Relaxed structures: InGaN2

One point defect at a time was put into InGaN2: N vacancy (site 2 of 6); Ga vacancy (site 1 of 3); In vacancy (site 1 of 3). The perfect cell has 36 atoms. Its lattice was held, and the atoms relaxed.

A neutral N vacancy (site 2 of 6) in InGaN2 (P3m1), 36-atom cell, relaxed in PBEsol:
{"group": "P31m", "cell": {"a": 5.809, "c": 16.5}, "sites": [["Ga", "1a", 0, 0, 0.3318], ["Ga", "1a", 0, 0, 0.9853], ["Ga", "2b", "1/3", "2/3", 0.329], ["Ga", "2b", "1/3", "2/3", 0.9999], ["Ga", "3c", 0, 0.3359, 0.8429], ["In", "1a", 0, 0, 0.6766], ["In", "2b", "1/3", "2/3", 0.6762], ["In", "3c", 0, 0.3061, 0.1627], ["In", "3c", 0, 0.3344, 0.4963], ["N", "1a", 0, 0, 0.4479], ["N", "1a", 0, 0, 0.8111], ["N", "2b", "1/3", "2/3", 0.1166], ["N", "2b", "1/3", "2/3", 0.4458], ["N", "2b", "1/3", "2/3", 0.8098], ["N", "3c", 0, 0.3318, 0.2942], ["N", "3c", 0, 0.3331, 0.6266], ["N", "3c", 0, 0.3336, 0.9636]]}

A neutral Ga vacancy (site 1 of 3) in InGaN2 (P3m1), 36-atom cell, spin-polarized, relaxed in PBEsol:
{"group": "P31m", "cell": {"a": 5.809, "c": 16.5}, "sites": [["Ga", "1a", 0, 0, 0.3295], ["Ga", "2b", "1/3", "2/3", 0.3313], ["Ga", "2b", "1/3", "2/3", 0], ["Ga", "3c", 0, 0.3369, 0.8427], ["In", "1a", 0, 0, 0.6788], ["In", "2b", "1/3", "2/3", 0.6745], ["In", "3c", 0, 0.3316, 0.4964], ["In", "3c", 0, 0.3366, 0.1642], ["N", "1a", 0, 0, 0.126], ["N", "1a", 0, 0, 0.4462], ["N", "1a", 0, 0, 0.8111], ["N", "2b", "1/3", "2/3", 0.1156], ["N", "2b", "1/3", "2/3", 0.4479], ["N", "2b", "1/3", "2/3", 0.8043], ["N", "3c", 0, 0.3302, 0.6256], ["N", "3c", 0, 0.3352, 0.2964], ["N", "3c", 0, 0.4005, 0.9559]]}

A neutral In vacancy (site 1 of 3) in InGaN2 (P3m1), 36-atom cell, spin-polarized, relaxed in PBEsol:
{"group": "P31m", "cell": {"a": 5.809, "c": 16.5}, "sites": [["Ga", "1a", 0, 0, 0.8428], ["Ga", "2b", "1/3", "2/3", 0.8435], ["Ga", "3c", 0, 0.6649, 0.3297], ["Ga", "3c", 0, 0.6706, 0.997], ["In", "1a", 0, 0, 0.4956], ["In", "2b", "1/3", "2/3", 0.165], ["In", "2b", "1/3", "2/3", 0.4965], ["In", "3c", 0, 0.667, 0.6761], ["N", "1a", 0, 0, 0.3066], ["N", "1a", 0, 0, 0.6256], ["N", "1a", 0, 0, 0.9603], ["N", "2b", "1/3", "2/3", 0.2955], ["N", "2b", "1/3", "2/3", 0.6261], ["N", "2b", "1/3", "2/3", 0.9612], ["N", "3c", 0, 0.6595, 0.1125], ["N", "3c", 0, 0.6654, 0.4472], ["N", "3c", 0, 0.6665, 0.8075]]}
